Cubic Na2LiPb from first principles

This crystal was modelled from Na2CdPb (F-43m) by replacing Cd by Li.

We optimised the atoms and lattice with plane-wave PBEsol in VASP, keeping the symmetry. For comparison we relaxed it with the machine-learned potential PET-OMAD-S.

Computing times, on virtual CPUs of a shared Intel Xeon server
Method | k-points | One run
PBEsol (VASP) | 9×9×9 | 21 s on 1 CPU
r2SCAN+rVV10 (VASP) | 9×9×9 | 2.5 min on 1 CPU
PET-OMAD-S | n/a | under 1 s on 1 CPU
One run is the wall time to compute the 4-atom cell from scratch, at fixed geometry with those k-points, plus any analysis of its bands, orbitals and charges, which differs between methods.

The thermal expansion is from quasi-harmonic theory to first order, for the perfect crystal. Against 85 measured crystals, PBEsol's mean coefficient was typically 8% off in insulators and 12% in metals, mostly too low, and one time in ten a quarter off or more. The phonons were computed in supercells, with k-meshes of their own and a smearing of 0.3 eV. The learned potential's expansion is only a rough guide: typically 10% off PBEsol's, and at times a third or more. A metal's electrons add a small part, which the learned potential leaves out. The heat capacity is that of harmonic phonons and any free electrons at the static lattice, with the work of expansion. Against 97 measured crystals, PBEsol's heat capacity was typically 1.5% off, and one time in ten 5% or more.

Property | Method and value
Formation energy (eV/atom) | PBEsol gives −0.169, PET-OMAD-S gives −0.171
Volume per atom (Å³) | PBEsol gives 24.84, PET-OMAD-S gives 24.79
Mean linear thermal expansion coefficient at 300 K (10⁻⁶/K) | PBEsol gives 40.5, PET-OMAD-S gives 47.0
Heat capacity at constant pressure at 300 K (J/(K·mol of atoms)) | PBEsol gives 25.6, PET-OMAD-S gives 25.6

It has no band gap in PBEsol, and the states at the Fermi level are mainly Pb p.

At 0 K, PBEsol finds no imaginary vibration at the zone centre.

The crystal is cubic (F-43m). Its primitive cell in POSCAR format:
Na2LiPb
1.0
0 3.676 3.676
3.676 0 3.676
3.676 3.676 0
Na Li Pb
2 1 1
Direct
0.75 0.75 0.75
0.5 0.5 0.5
0.25 0.25 0.25
0 0 0